Relaxed structures: CsRbK2OI2

One point defect at a time was put into CsRbK2OI2: Rb vacancy; Cs-on-Rb antisite; O interstitial. The perfect cell has 35 atoms. Its lattice was held, and the atoms relaxed.

CsRbK2OI2 (I4mm), relaxed in r2SCAN:
{"group": "I4mm", "cell": {"a": 5.428, "c": 18.484}, "sites": [["Cs", "2a", 0, 0, 0.9979], ["I", "2a", 0, 0, 0.2145], ["I", "2a", 0, 0, 0.4872], ["K", "4b", 0, 0.5, 0.3489], ["O", "2a", 0, 0, 0.8479], ["Rb", "2a", 0, 0, 0.7026]]}

CsRbK2OI2 (I4mm), relaxed in PBEsol:
{"group": "I4mm", "cell": {"a": 5.368, "c": 18.255}, "sites": [["Cs", "2a", 0, 0, 0.9979], ["I", "2a", 0, 0, 0.2143], ["I", "2a", 0, 0, 0.4872], ["K", "4b", 0, 0.5, 0.3489], ["O", "2a", 0, 0, 0.8484], ["Rb", "2a", 0, 0, 0.7023]]}

CsRbK2OI2 (I4mm), relaxed in r2SCAN+D3(BJ):
{"group": "I4mm", "cell": {"a": 5.38, "c": 18.249}, "sites": [["Cs", "2a", 0, 0, 0.9992], ["I", "2a", 0, 0, 0.214], ["I", "2a", 0, 0, 0.4882], ["K", "4b", 0, 0.5, 0.3489], ["O", "2a", 0, 0, 0.8478], ["Rb", "2a", 0, 0, 0.7009]]}

A neutral Rb vacancy in CsRbK2OI2 (I4mm), 35-atom cell, spin-polarized, relaxed in r2SCAN:
{"group": "I4", "cell": {"a": 12.137, "c": 18.484}, "sites": [["Cs", "2a", 0, 0, 0.5892], ["Cs", "8c", 0.1006, 0.297, 0.0996], ["I", "2a", 0, 0, 0.1229], ["I", "2a", 0, 0, 0.383], ["I", "8c", 0.0982, 0.2994, 0.6147], ["I", "8c", 0.1029, 0.3091, 0.8846], ["K", "4b", 0, 0.5, 0.2504], ["K", "8c", 0.0987, 0.7987, 0.2515], ["K", "8c", 0.0999, 0.8011, 0.7572], ["O", "2a", 0, 0, 0.7309], ["O", "8c", 0.1036, 0.3007, 0.2524], ["Rb", "8c", 0.1033, 0.3015, 0.3991]]}

A neutral Rb vacancy in CsRbK2OI2 (I4mm), 35-atom cell, spin-polarized, relaxed in PBEsol:
{"group": "I4", "cell": {"a": 12.002, "c": 18.255}, "sites": [["Cs", "2a", 0, 0, 0.5899], ["Cs", "8c", 0.1021, 0.2974, 0.0991], ["I", "2a", 0, 0, 0.1229], ["I", "2a", 0, 0, 0.3818], ["I", "8c", 0.0989, 0.3016, 0.6144], ["I", "8c", 0.1036, 0.3112, 0.8851], ["K", "4b", 0, 0.5, 0.2504], ["K", "8c", 0.0974, 0.8057, 0.7574], ["K", "8c", 0.0992, 0.7986, 0.2514], ["O", "2a", 0, 0, 0.7301], ["O", "8c", 0.1034, 0.3008, 0.2521], ["Rb", "8c", 0.104, 0.3015, 0.3999]]}

A neutral Rb vacancy in CsRbK2OI2 (I4mm), 35-atom cell, spin-polarized, relaxed in r2SCAN+D3(BJ):
{"group": "I4", "cell": {"a": 12.03, "c": 18.249}, "sites": [["Cs", "2a", 0, 0, 0.5889], ["Cs", "8c", 0.1007, 0.2971, 0.0981], ["I", "2a", 0, 0, 0.12], ["I", "2a", 0, 0, 0.3825], ["I", "8c", 0.0983, 0.2997, 0.614], ["I", "8c", 0.1028, 0.3086, 0.8853], ["K", "4b", 0, 0.5, 0.2504], ["K", "8c", 0.0991, 0.8023, 0.7577], ["K", "8c", 0.0991, 0.7988, 0.2512], ["O", "2a", 0, 0, 0.7317], ["O", "8c", 0.103, 0.3007, 0.2526], ["Rb", "8c", 0.1033, 0.3012, 0.4011]]}

A neutral Cs-on-Rb antisite in CsRbK2OI2 (I4mm), 35-atom cell, relaxed in r2SCAN:
{"group": "I4", "cell": {"a": 12.137, "c": 18.484}, "sites": [["Cs", "2a", 0, 0, 0.6013], ["Cs", "2a", 0, 0, 0.9006], ["Cs", "8c", 0.0999, 0.2994, 0.102], ["I", "2a", 0, 0, 0.1189], ["I", "2a", 0, 0, 0.3859], ["I", "8c", 0.0999, 0.3, 0.6126], ["I", "8c", 0.1014, 0.3052, 0.885], ["K", "4b", 0, 0.5, 0.2505], ["K", "8c", 0.0994, 0.7998, 0.2514], ["K", "8c", 0.1005, 0.7994, 0.7507], ["O", "2a", 0, 0, 0.7519], ["O", "8c", 0.1009, 0.3002, 0.2516], ["Rb", "8c", 0.1008, 0.2995, 0.3971]]}

A neutral Cs-on-Rb antisite in CsRbK2OI2 (I4mm), 35-atom cell, relaxed in PBEsol:
{"group": "I4", "cell": {"a": 12.002, "c": 18.255}, "sites": [["Cs", "2a", 0, 0, 0.6013], ["Cs", "2a", 0, 0, 0.9005], ["Cs", "8c", 0.0999, 0.2994, 0.102], ["I", "2a", 0, 0, 0.1184], ["I", "2a", 0, 0, 0.3861], ["I", "8c", 0.0999, 0.2999, 0.6126], ["I", "8c", 0.1013, 0.3045, 0.8852], ["K", "4b", 0, 0.5, 0.2505], ["K", "8c", 0.0995, 0.7999, 0.2514], ["K", "8c", 0.1005, 0.7994, 0.7507], ["O", "2a", 0, 0, 0.7517], ["O", "8c", 0.1008, 0.3002, 0.2512], ["Rb", "8c", 0.1005, 0.2997, 0.3974]]}

A neutral Cs-on-Rb antisite in CsRbK2OI2 (I4mm), 35-atom cell, relaxed in r2SCAN+D3(BJ):
{"group": "I4", "cell": {"a": 12.03, "c": 18.249}, "sites": [["Cs", "2a", 0, 0, 0.6], ["Cs", "2a", 0, 0, 0.9022], ["Cs", "8c", 0.0999, 0.2992, 0.1007], ["I", "2a", 0, 0, 0.1187], ["I", "2a", 0, 0, 0.3862], ["I", "8c", 0.0998, 0.3, 0.6116], ["I", "8c", 0.1013, 0.3053, 0.8854], ["K", "4b", 0, 0.5, 0.2503], ["K", "8c", 0.0994, 0.7997, 0.2515], ["K", "8c", 0.1005, 0.7994, 0.7507], ["O", "2a", 0, 0, 0.752], ["O", "8c", 0.101, 0.3002, 0.2518], ["Rb", "8c", 0.101, 0.2995, 0.3988]]}

A neutral O interstitial in CsRbK2OI2 (I4mm), 35-atom cell, relaxed in r2SCAN:
{"group": "I4", "cell": {"a": 12.137, "c": 18.484}, "sites": [["Cs", "2a", 0, 0, 0.5749], ["Cs", "8c", 0.101, 0.3019, 0.1049], ["I", "2a", 0, 0, 0.1231], ["I", "2a", 0, 0, 0.3754], ["I", "8c", 0.1003, 0.2985, 0.6131], ["I", "8c", 0.1008, 0.3005, 0.8885], ["K", "4b", 0, 0.5, 0.2527], ["K", "8c", 0.0954, 0.807, 0.7532], ["K", "8c", 0.1023, 0.7963, 0.2521], ["O", "2a", 0, 0, 0.7145], ["O", "2a", 0, 0, 0.7944], ["O", "8c", 0.1029, 0.3025, 0.2533], ["Rb", "2a", 0, 0, 0.9281], ["Rb", "8c", 0.1021, 0.3022, 0.3977]]}

A neutral O interstitial in CsRbK2OI2 (I4mm), 35-atom cell, relaxed in PBEsol:
{"group": "I4", "cell": {"a": 12.002, "c": 18.255}, "sites": [["Cs", "2a", 0, 0, 0.5754], ["Cs", "8c", 0.1013, 0.3019, 0.1047], ["I", "2a", 0, 0, 0.123], ["I", "2a", 0, 0, 0.376], ["I", "8c", 0.1003, 0.2988, 0.613], ["I", "8c", 0.1008, 0.3007, 0.8886], ["K", "4b", 0, 0.5, 0.2526], ["K", "8c", 0.0957, 0.8065, 0.7532], ["K", "8c", 0.102, 0.7963, 0.2522], ["O", "2a", 0, 0, 0.7143], ["O", "2a", 0, 0, 0.7946], ["O", "8c", 0.103, 0.3024, 0.2529], ["Rb", "2a", 0, 0, 0.9281], ["Rb", "8c", 0.1023, 0.3023, 0.3981]]}

A neutral O interstitial in CsRbK2OI2 (I4mm), 35-atom cell, relaxed in r2SCAN+D3(BJ):
{"group": "I4", "cell": {"a": 12.03, "c": 18.249}, "sites": [["Cs", "2a", 0, 0, 0.5736], ["Cs", "8c", 0.1007, 0.3015, 0.1036], ["I", "2a", 0, 0, 0.1239], ["I", "2a", 0, 0, 0.3746], ["I", "8c", 0.1, 0.2984, 0.6122], ["I", "8c", 0.1006, 0.3003, 0.8889], ["K", "4b", 0, 0.5, 0.2527], ["K", "8c", 0.0956, 0.8065, 0.7532], ["K", "8c", 0.1024, 0.7955, 0.2521], ["O", "2a", 0, 0, 0.7141], ["O", "2a", 0, 0, 0.7949], ["O", "8c", 0.1031, 0.3025, 0.2535], ["Rb", "2a", 0, 0, 0.9294], ["Rb", "8c", 0.1019, 0.3018, 0.3994]]}
